Computed properties of Ge6Si5C (Cm)

This crystal was modelled from Sn6Si5C (Cm; itself made from Si by substitution) by replacing Sn by Ge.

VASP relaxed the cell in r2SCAN, with PBE PAW potentials (C, Si, Ge_d), a 520 eV cutoff, Gaussian smearing of 0.1 eV. A copy was also relaxed with the machine-learned potential PET-OMat-S.

Computing times, on virtual CPUs of a shared Intel Xeon server
Method | k-points | One run
r2SCAN (VASP) | 8×8×4 | not given
r2SCAN (GPAW) | 8×8×4 | 6.5 min on 8 CPUs
MS-PBEl (VASP) | 8×8×4 | not given
PET-OMat-S | n/a | under 1 s on 1 CPU
One run is the wall time to compute the 12-atom cell from scratch, at fixed geometry with those k-points, plus any analysis of its bands, orbitals and charges, which differs between methods.

The formation energy's elemental references include diamond-cubic C. The density of states is a broadened average over interpolated bands, and can be 20% or more from the value at the Fermi level itself.

The crystal is monoclinic (Cm). Its primitive cell in extended XYZ format, in Å:
12
Lattice="0 -3.7966 0 -7.084 1.8983 0.0085 2.517 0 -8.7721" pbc="T T T"
C -2.361 0 -3.674
Si -5.608 -1.898 -3.273
Si 1.07 0 -5.535
Si -0.151 -1.898 -6.024
Si -3.732 0 -8.039
Si -0.901 -1.898 -0.852
Ge -0.81 0 -2.306
Ge -4.226 0 -2.767
Ge -2.221 -1.898 -4.776
Ge -3.907 -1.898 -6.612
Ge -0.406 -1.898 -8.377
Ge -4.149 0 -0.347

Property | Method and value
Formation energy (eV/atom) | r2SCAN gives 0.215, PET-OMat-S gives 0.206
Volume per atom (Å³) | r2SCAN gives 19.65, PET-OMat-S gives 20.18
Bulk modulus (GPa) | PET-OMat-S gives 78
Density of states within 0.4 eV of E_F (states/eV per atom) | r2SCAN gives 0.07

It has no band gap in r2SCAN, and the states at the Fermi level are mainly Ge p and Si p.

At 0 K, PET-OMat-S finds no imaginary vibration in a supercell of 24 atoms. In r2SCAN it is unstable against its elements.